Tetragonal Pb2Zn3P2O2 from first principles

This crystal was built from Sr2Zn3P2O2 (I4/mmm; itself made from Sr2Zn3As2O2 by substitution) by replacing Sr by Pb.

Method
VASP relaxed the cell in PBE+D3(BJ), with PBE PAW potentials (O, P, Zn, Pb_d), a 520 eV cutoff, Gaussian smearing of 0.1 eV. That geometry also served for r2SCAN+D3(BJ) (GPAW). A copy was also relaxed with the machine-learned potential MACE-MPA-0+D3(BJ).

Computing times, on virtual CPUs of a shared server
Method | k-points | One run
PBE+D3(BJ) (VASP) | 8×8×8 | not given
r2SCAN+D3(BJ) (GPAW) | 8×8×8 | 47 min on 8 CPUs
MACE-MPA-0+D3(BJ) | n/a | under 1 s on 1 CPU
One run is the wall time to compute the 9-atom cell from scratch, at fixed geometry with those k-points, plus any analysis of its bands, orbitals and charges, which differs between methods.

A machine-learned potential finds that this structure, once disturbed, distorts and gains at least 17 meV per atom. Spin-orbit coupling is left out of the properties listed below, though the crystal holds Pb. The formation energy's elemental references include orthorhombic P.

Structure
{"space_group": "I4/mmm (No. 139)", "abc_angstrom": [4.057, 4.057, 18.062], "angles": [90, 90, 90], "sites": [["O", "4c", 0, 0.5, 0], ["P", "4e", 0, 0, 0.1704], ["Zn", "4d", 0, 0.5, 0.25], ["Zn", "2a", 0, 0, 0], ["Pb", "4e", 0, 0, 0.4085]]}

Properties
Property | Method and value
Band gap (eV) | PBE+D3(BJ) gives 0.00, r2SCAN+D3(BJ) gives 0.23
Formation energy (eV/atom) | PBE+D3(BJ) gives −0.568, MACE-MPA-0+D3(BJ) gives −0.604
Volume per atom (Å³) | PBE+D3(BJ) gives 16.52, MACE-MPA-0+D3(BJ) gives 16.63
Bulk modulus (GPa) | MACE-MPA-0+D3(BJ) gives 88

It has no band gap in PBE+D3(BJ).

Stability
At 0 K, MACE-MPA-0+D3(BJ) finds it unstable, with imaginary vibration at the zone centre (down to 38i cm⁻¹).